Computed properties of NbMo4Si (Amm2)

NbMo4Si was modelled from Nb5Si (Cmmm) by replacing 80% of the Nb by Mo in an ordered pattern.

Structure relaxed by r2SCAN in our DFT code. Relaxed separately: the hybrid HSE06 (our DFT code) and PBEsol (our DFT code).

Computing times, on virtual CPUs of a shared AMD EPYC server
Method | k-points | One run
r2SCAN (our DFT code) | 9×9×11 | 83 s on 1 CPU
PBEsol (our DFT code) | 9×9×11 | 50 s on 1 CPU
HSE06 (our DFT code) | 7×7×9 | 75 s on 4 CPUs
HISS (our DFT code) | 7×7×9 | 71 s on 4 CPUs
RPA@r2SCAN (VASP) | n/a | not given
One run is the wall time to compute the 6-atom cell from scratch, at fixed geometry with those k-points, plus any analysis of its bands, orbitals and charges, which differs between methods. The RPA's time for a cell covers about twenty starts of its program, on the primitive cell and several k-meshes, which count as one run.

HSE06 tends to make a metal's bands too wide and its moments too large, so a GGA is often nearer to measurement. The density of states is a broadened average over interpolated bands, and can be 20% or more from the value at the Fermi level itself.

The crystal is orthorhombic (Amm2). Its primitive cell in extended XYZ format, in Å:
6
Lattice="2.1664 -6.5888 0 2.1664 6.5888 0 0 0 3.2378" pbc="T T T"
Si 2.166 -0.023 1.619
Mo 2.166 -6.539 0
Mo 2.166 -2.193 0
Mo 2.166 2.141 0
Mo 2.166 -4.436 1.619
Nb 2.166 4.462 1.619

Property | Method and value
Formation energy (eV/atom) | r2SCAN gives −0.105, HSE06 gives −0.112, PBEsol gives −0.133
Volume per atom (Å³) | r2SCAN gives 15.41, HSE06 gives 15.21, PBEsol gives 15.12
Bulk modulus (GPa) | HSE06 gives 251, PBEsol gives 246
Density of states within 0.4 eV of E_F (states/eV per atom) | r2SCAN gives 0.74, HSE06 gives 0.59, PBEsol gives 0.77
Shear modulus (GPa) | HSE06 gives 82, PBEsol gives 77
Debye temperature from elasticity (K) | HSE06 gives 404, PBEsol gives 391

It has no band gap in r2SCAN, and the states at the Fermi level are mainly Mo d. It has none in HSE06 or HISS either. The machine-learned potential PET-OMat-S disagrees on the shear modulus, giving 48 GPa.

At 0 K, r2SCAN finds no imaginary vibration at the zone centre. Its r2SCAN energy of mixing from Nb5Si and Mo5Si in the Cmmm structure is −25 meV/atom. The RPA's numerical error is about 5 meV per atom in a crystal with a clear gap and 15 in one without, or at times three times that, so it doesn't resolve smaller differences. In RPA@r2SCAN (VASP), at the r2SCAN geometry, this crystal's formation energy from the elements is −0.090 eV/atom, and its energy of mixing from Nb5Si and Mo5Si in the Cmmm structure is −23.4 meV/atom.